Tetragonal Fe2Co3Pt7Mn2 from first principles

Fe2Co3Pt7Mn2 was built from Fe2Co3Pt7Ni2 (P4mm; itself made from CoPt by substitution) by replacing Ni by Mn.

Method
We optimised the atoms and lattice with plane-wave PBEsol in VASP, keeping the symmetry. For comparison we relaxed it with the machine-learned potential SevenNet-0.

Computing times, on virtual CPUs of a shared server
Method | k-points | One run
PBEsol (VASP) | 12×12×1 | 8.3 min on 16 CPUs
SevenNet-0 | n/a | under 1 s on 1 CPU
One run is the wall time to compute the 14-atom cell from scratch, at fixed geometry with those k-points, plus any analysis of its bands, orbitals and charges, which differs between methods.

The density of states is a broadened average over interpolated bands, and can be 20% or more from the value at the Fermi level itself. The formation energy's elemental references include antiferromagnetic fcc Mn. The spins were started parallel, and another order may lie lower.

Structure
The crystal is tetragonal (P4mm). Its primitive cell in POSCAR format:
Fe2Co3Pt7Mn2
1.0
2.7035 0 0
0 2.7035 0
0 0 25.7295
Fe Co Mn Pt
2 3 2 7
Direct
0 0 0.4264
0 0 0.5696
0 0 0.145
0 0 0.2848
0 0 0.8581
0 0 0.0017
0 0 0.7144
0.5 0.5 0.0756
0.5 0.5 0.215
0.5 0.5 0.3546
0.5 0.5 0.498
0.5 0.5 0.6409
0.5 0.5 0.7885
0.5 0.5 0.9276

Properties
Property | Method and value
Formation energy (eV/atom) | PBEsol gives −0.140, SevenNet-0 gives −0.099
Spin moment per atom (μB) | PBEsol gives 1.51
Volume per atom (Å³) | PBEsol gives 13.43, SevenNet-0 gives 13.76
Bulk modulus (GPa) | SevenNet-0 gives 85
Density of states within 0.4 eV of E_F (states/eV per atom) | PBEsol gives 1.06

It has no band gap in PBEsol, and the states at the Fermi level are mainly Co d and Pt d. Local-orbital PBE in the program CP2K has no result, as it didn't converge within the allowed steps.

Stability
At 0 K, SevenNet-0 finds no imaginary vibration at the zone centre.